Relaxed structures: Sc5InN6

In Sc5InN6, one N atom in 12 (site 1 of 4) was replaced by C or O. All runs used one cell of 24 atoms, in which the atoms and the lattice relaxed.

C substituting for N (site 1 of 4) in Sc5InN6 (Cmmm), 1 in 12, spin-polarized, relaxed in PBE (VASP):
{"group": "C2/m", "cell": {"a": 9.134, "b": 9.079, "c": 7.256, "beta": 108.26}, "sites": [["C", "2a", 0, 0, 0], ["In", "4g", 0, 0.2472, 0], ["N", "2b", 0, 0.5, 0], ["N", "4e", 0.25, 0.25, 0], ["N", "4i", 0.1662, 0.5, 0.6685], ["N", "4i", 0.1677, 0, 0.6689], ["N", "8j", 0.087, 0.2515, 0.3478], ["Sc", "4i", 0.0837, 0.5, 0.3354], ["Sc", "4i", 0.0846, 0, 0.3369], ["Sc", "4i", 0.2476, 0.5, 0.9996], ["Sc", "8j", 0.166, 0.2502, 0.6646]]}

O substituting for N (site 1 of 4) in Sc5InN6 (Cmmm), 1 in 12, relaxed in PBE (VASP):
{"group": "C2/m", "cell": {"a": 9.088, "b": 9.14, "c": 7.169, "beta": 108.49}, "sites": [["In", "4g", 0, 0.2557, 0], ["N", "2b", 0, 0.5, 0], ["N", "4e", 0.25, 0.25, 0], ["N", "4i", 0.1668, 0, 0.668], ["N", "4i", 0.1675, 0.5, 0.6689], ["N", "8j", 0.0849, 0.248, 0.3396], ["O", "2a", 0, 0, 0], ["Sc", "4i", 0.084, 0.5, 0.3379], ["Sc", "4i", 0.0858, 0, 0.3417], ["Sc", "4i", 0.2451, 0.5, 0.0002], ["Sc", "8j", 0.1664, 0.2502, 0.6656]]}
